Relaxed structures: HfSiC2

Films of HfSiC2 with (11-20) faces were cut to different thicknesses. Each has the bulk's composition, and bare surfaces. Indices refer to the conventional cell of the ordered crystal (P3m1). The in-plane lattice was held at the bulk's, and all atoms relaxed.

The (11-20) surface of HfSiC2 (P3m1), 5.0 Å film, relaxed in PBE (Quantum ESPRESSO):
24
Lattice="11.1246 0 0 0 5.749 0 0 0 16.3253" pbc="T T F"
Hf 6.117 4.693 6.343
C 5.303 0.87 6.413
Hf 9.128 1.152 6.373
C 8.182 5.032 6.447
C 0.079 0.965 6.746
C 2.719 2.73 6.726
Si 3.577 1.12 6.859
Si 0.92 2.609 6.892
Hf 6.234 1.741 8.163
C 8.412 2.029 8.163
Si 3.446 3.806 8.163
C 5.381 3.795 8.163
C 0.203 3.859 8.163
Hf 9.045 4.072 8.163
Si 0.845 5.686 8.163
C 2.781 5.659 8.163
Si 0.92 2.609 9.433
Si 3.577 1.12 9.466
C 0.079 0.965 9.58
C 2.719 2.73 9.599
C 5.303 0.87 9.912
C 8.182 5.032 9.879
Hf 9.128 1.152 9.953
Hf 6.117 4.693 9.982

The (11-20) surface of HfSiC2 (P3m1), 6.7 Å film, relaxed in PBE (Quantum ESPRESSO):
32
Lattice="11.1246 0 0 0 5.749 0 0 0 17.988" pbc="T T F"
Hf 9.129 1.189 6.315
Hf 6.108 4.724 6.295
C 5.267 0.876 6.393
C 8.159 5.109 6.475
C 0.018 0.942 6.833
Si 3.558 1.056 6.91
C 2.69 2.647 6.86
Si 0.911 2.537 7.078
C 8.368 2.134 8.044
Hf 6.218 1.807 8.079
C 5.365 3.797 8.076
Hf 9.124 4.112 8.12
C 0.243 3.828 8.201
Si 3.448 3.778 8.161
C 2.803 5.63 8.153
Si 0.857 5.661 8.15
Si 3.448 0.903 9.827
C 0.243 0.953 9.787
Si 0.857 2.787 9.838
C 2.803 2.756 9.835
C 5.365 0.922 9.912
Hf 9.124 1.238 9.868
Hf 6.218 4.681 9.909
C 8.368 5.008 9.944
Si 0.911 5.411 10.91
Si 3.558 3.931 11.078
C 2.69 5.521 11.128
C 0.018 3.817 11.155
C 8.159 2.234 11.513
C 5.267 3.75 11.595
Hf 6.108 1.849 11.693
Hf 9.129 4.063 11.673

The (11-20) surface of HfSiC2 (P3m1), 8.3 Å film, relaxed in PBE (Quantum ESPRESSO):
40
Lattice="11.1246 0 0 0 5.749 0 0 0 19.6507" pbc="T T F"
Hf 6.063 4.719 6.243
Hf 9.148 1.239 6.301
C 5.185 0.847 6.365
C 8.088 5.207 6.417
C 11.096 0.876 6.928
Si 3.51 1.026 6.95
C 2.626 2.607 6.904
Si 0.86 2.498 7.152
Hf 6.244 1.772 8.004
C 8.392 2.193 8.034
C 5.365 3.758 8.025
Hf 9.103 4.18 8.029
Si 3.449 3.735 8.204
C 2.807 5.589 8.236
C 0.218 3.816 8.299
Si 0.875 5.65 8.274
C 0.388 0.908 9.825
Si 3.469 0.89 9.825
C 5.37 0.918 9.825
Hf 9.267 1.269 9.825
Si 0.929 2.804 9.825
C 2.885 2.821 9.825
Hf 6.199 4.695 9.825
C 8.354 5.083 9.825
Si 3.449 3.735 11.447
C 0.218 3.816 11.352
C 2.807 5.589 11.414
Si 0.875 5.65 11.377
Hf 6.244 1.772 11.647
C 8.392 2.193 11.617
C 5.365 3.758 11.625
Hf 9.103 4.18 11.621
Si 0.86 2.498 12.499
C 11.096 0.876 12.723
Si 3.51 1.026 12.701
C 2.626 2.607 12.747
C 8.088 5.207 13.234
C 5.185 0.847 13.285
Hf 9.148 1.239 13.349
Hf 6.063 4.719 13.407
